AgGaSi5 (P4/mmm)

AgGaSi5 was built from AgGaAl5 (P4/mmm) by replacing Al by Si.

We optimised the atoms and lattice with plane-wave r2SCAN in our DFT code, keeping the symmetry. For comparison we relaxed it with PBEsol (our DFT code), the machine-learned potential MACE-MPA-0 and N12 (VASP).

Computing times, on virtual CPUs of a shared AMD EPYC server
Method | k-points | One run
r2SCAN (our DFT code) | 9×9×5 | 29 s on 1 CPU
r2SCAN (GPAW) | 9×9×5 | not given
PBEsol (our DFT code) | 9×9×5 | 19 s on 1 CPU
N12 (VASP) | 9×9×5 | not given
HSE06 (our DFT code) | 7×7×4 | 44 s on 2 CPUs
HISS+SOC (our DFT code) | 7×7×4 | 71 s on 8 CPUs
MACE-MPA-0 | n/a | under 1 s on 1 CPU
One run is the wall time to compute the 7-atom cell from scratch, at fixed geometry with those k-points, plus any analysis of its bands, orbitals and charges, which differs between methods.

The cell's proportions changed by 29% as it relaxed. A machine-learned potential finds that this structure, once disturbed, distorts and gains at least 115 meV per atom. N12 is a nonseparable gradient functional of the Minnesota family, fitted to molecules and solids. The density of states is a broadened average over interpolated bands, and can be 20% or more from the value at the Fermi level itself.

The crystal is tetragonal (P4/mmm). Its primitive cell in JSON:
{"lattice_angstrom": [[3.569, 0.0, 0.0], [0.0, 3.569, 0.0], [0.0, 0.0, 9.2226]], "species": ["Si", "Si", "Si", "Si", "Si", "Ga", "Ag"], "fractional": [[0.5, 0.5, 0.5], [0.0, 0.5, 0.2295], [0.0, 0.5, 0.7705], [0.5, 0.0, 0.2295], [0.5, 0.0, 0.7705], [0.0, 0.0, 0.5], [0.0, 0.0, 0.0]]}

At 0 K, PBEsol finds it unstable against strain. In r2SCAN it is unstable against its elements.

Method | Formation energy (eV/atom) | Volume per atom (Å³) | Density of states at E_F (states/eV per atom) | Highest phonon at Γ (cm⁻¹)
r2SCAN | 0.582 | 16.78 | 0.34 | n/a
PBEsol | 0.370 | 16.42 | 0.37 | 290
MACE-MPA-0 | 0.449 | 17.35 | n/a | 273
N12 | 0.256 | 15.70 | 0.34 | n/a

It has no band gap in r2SCAN. It has none in HSE06 or HISS+SOC either.